Relaxed structures: Ni4TiSiO8

A uniaxial stress strained Ni4TiSiO8 along [001]. Positive strain is tensile. Indices refer to the conventional cell of the ordered crystal (F-43m). The atoms and the rest of the lattice relaxed, so that the only stress is the imposed one.

Ni4TiSiO8 (F-43m), -0.8% uniaxial strain along [001], spin-polarized, relaxed in PBEsol:
{"group": "I-4m2", "cell": {"a": 5.777, "c": 8.082}, "sites": [["Ni", "8i", 0, 0.2497, 0.6246], ["O", "8i", 0, 0.2605, 0.8709], ["O", "8i", 0, 0.2623, 0.3681], ["Si", "2c", 0, 0.5, 0.25], ["Ti", "2a", 0, 0, 0]]}

Ni4TiSiO8 (F-43m), +0.8% uniaxial strain along [001], spin-polarized, relaxed in PBEsol:
{"group": "I-4m2", "cell": {"a": 5.745, "c": 8.212}, "sites": [["Ni", "8i", 0, 0.2494, 0.625], ["O", "8i", 0, 0.2589, 0.8695], ["O", "8i", 0, 0.2634, 0.3689], ["Si", "2c", 0, 0.5, 0.25], ["Ti", "2a", 0, 0, 0]]}

Ni4TiSiO8 (F-43m), +1.6% uniaxial strain along [001], spin-polarized, relaxed in PBEsol:
{"group": "I-4m2", "cell": {"a": 5.731, "c": 8.277}, "sites": [["Ni", "8i", 0, 0.2492, 0.6253], ["O", "8i", 0, 0.2582, 0.8689], ["O", "8i", 0, 0.2639, 0.3692], ["Si", "2c", 0, 0.5, 0.25], ["Ti", "2a", 0, 0, 0]]}

Ni4TiSiO8 (F-43m), +1.6% uniaxial strain along [001], other dimensions held, spin-polarized, relaxed in PBEsol:
{"group": "I-4m2", "cell": {"a": 5.761, "c": 8.277}, "sites": [["Ni", "8i", 0, 0.2495, 0.6254], ["O", "8i", 0, 0.2583, 0.8694], ["O", "8i", 0, 0.2639, 0.3688], ["Si", "2c", 0, 0.5, 0.25], ["Ti", "2a", 0, 0, 0]]}
